TiTaC (P21/m)

The starting structure is that of Ti2C (R-3m), with 1/2 of the Ti replaced by Ta in one ordered arrangement.

r2SCAN: meta-GGA DFT, gave the structure
HSE06: hybrid DFT, relaxed for itself

Computing times, on virtual CPUs of a shared AMD EPYC server
Method | k-points | One run
r2SCAN | 8×13×8 | 68 s on 1 CPU
r2SCAN+SOC | 8×13×8 | 1.9 min on 2 CPUs
HSE06 | 7×11×7 | 48 s on 4 CPUs
PBEsol+DMFT (w2dynamics) | 12×8×6 | not given
One run is the wall time to compute the 6-atom cell from scratch, at fixed geometry with those k-points, plus any analysis of its bands, orbitals and charges, which differs between methods. DMFT's k-points and times are for primitive cells, which can have fewer atoms, and one run covers its bands and all the iterations of its loop.

The formation energy's elemental references include diamond-cubic C. The plasma energy is the unscreened one, from the bands' slopes on the Fermi surface, which was sampled on a fine grid of its own, and not on the k-mesh. It is not the plasmon's energy, which is shifted by transitions between bands. Among metals that have been measured, Drude fits to optical data mostly come within 10% of such values for simple and noble metals. They are up to about 40% lower for transition metals and their compounds, and lower still for strongly correlated ones. The mean over directions is a root mean square. Spin-orbit coupling can matter with Ta: in tests on metals with 5d elements, it lowered the plasma energy by 5% typically and 17% at most. The product ρλ of resistivity and mean free path follows from the Fermi surface alone, which was sampled on a fine grid of its own, and not on the k-mesh. It assumes one mean free path λ for all electrons, and gives neither ρ nor λ by itself. The smaller it is, the less resistivity a thin film's or wire's surfaces add. As a guide to real films it is rough: among metals that have been measured, fits to resistivity against thickness match it for some, and are larger for most, at times tenfold. The mean over directions is a harmonic one. Spin-orbit coupling can matter with Ta: in tests on W and Pt, it raised ρλ by 10 to 25%. HSE06 tends to make a metal's bands too wide and its moments too large, so a GGA is often nearer to measurement.

Property | Method and value
Formation energy (eV/atom) | r2SCAN gives −0.741, HSE06 gives −0.766
Volume per atom (Å³) | r2SCAN gives 13.47, HSE06 gives 13.37
Drude plasma energy (mean over directions), in eV | r2SCAN gives 3.27
Resistivity times mean free path, ρλ (mean over directions), in 10⁻¹⁶ Ω m² | r2SCAN gives 14.7

It has no band gap in r2SCAN, and the states at the Fermi level are mainly Ti d and Ta d. It has none in HSE06 either. Dynamical mean-field theory (PBEsol+DMFT in w2dynamics; U = 3.7 eV and J = 0.57 eV on Ti d) describes the paramagnet at 600 K. Such results depend on U and J. The paramagnet is a Fermi liquid. It has a mass enhancement of 1.1 and no large unscreened d moment.

At 0 K, PBEsol in a DFT program finds it unstable against strain.

The crystal is monoclinic (P21/m). Its primitive cell in extended XYZ format, in Å:
6
Lattice="4.8351 0 0.9142 0 3.068 0 -0.8538 0 5.2883" pbc="T T T"
C 2.198 2.301 1.772
C 1.783 0.767 4.43
Ti 0.756 2.301 3.364
Ti 3.225 0.767 2.839
Ta 2.874 2.301 5.527
Ta 1.107 0.767 0.675